Relaxed structures: MnFePtPd

Biaxial strain was applied to MnFePtPd in the (001) plane. Positive strain is tensile. Indices refer to the conventional cell of the ordered crystal (Cmmm). The atoms and the rest of the lattice relaxed, so that the only stress is the imposed one.

MnFePtPd (Cmmm), -2% biaxial strain in the (001) plane, spin-polarized, relaxed in PBEsol (VASP):
{"group": "Cmmm", "cell": {"a": 7.497, "b": 10.361, "c": 2.765}, "sites": [["Fe", "4j", 0, 0.3792, 0.5], ["Mn", "4e", 0.25, 0.25, 0], ["Pd", "4j", 0, 0.1335, 0.5], ["Pt", "4g", 0.2397, 0.5, 0]]}

MnFePtPd (Cmmm), -1% biaxial strain in the (001) plane, spin-polarized, relaxed in PBEsol (VASP):
{"group": "Cmmm", "cell": {"a": 7.573, "b": 10.466, "c": 2.744}, "sites": [["Fe", "4j", 0, 0.3795, 0.5], ["Mn", "4e", 0.25, 0.25, 0], ["Pd", "4j", 0, 0.1335, 0.5], ["Pt", "4g", 0.2399, 0.5, 0]]}

MnFePtPd (Cmmm), +1% biaxial strain in the (001) plane, spin-polarized, relaxed in PBEsol (VASP):
{"group": "Cmmm", "cell": {"a": 7.726, "b": 10.678, "c": 2.709}, "sites": [["Fe", "4j", 0, 0.3801, 0.5], ["Mn", "4e", 0.25, 0.25, 0], ["Pd", "4j", 0, 0.1336, 0.5], ["Pt", "4g", 0.24, 0.5, 0]]}

MnFePtPd (Cmmm), +2% biaxial strain in the (001) plane, spin-polarized, relaxed in PBEsol (VASP):
{"group": "Cmmm", "cell": {"a": 7.803, "b": 10.783, "c": 2.694}, "sites": [["Fe", "4j", 0, 0.3805, 0.5], ["Mn", "4e", 0.25, 0.25, 0], ["Pd", "4j", 0, 0.1337, 0.5], ["Pt", "4g", 0.2399, 0.5, 0]]}

MnFePtPd (Cmmm), +2% biaxial strain in the (001) plane, other dimensions held, spin-polarized, relaxed in PBEsol (VASP):
{"group": "Cmmm", "cell": {"a": 7.803, "b": 10.783, "c": 2.725}, "sites": [["Fe", "4j", 0, 0.3816, 0.5], ["Mn", "4e", 0.25, 0.25, 0], ["Pd", "4j", 0, 0.1342, 0.5], ["Pt", "4g", 0.2404, 0.5, 0]]}
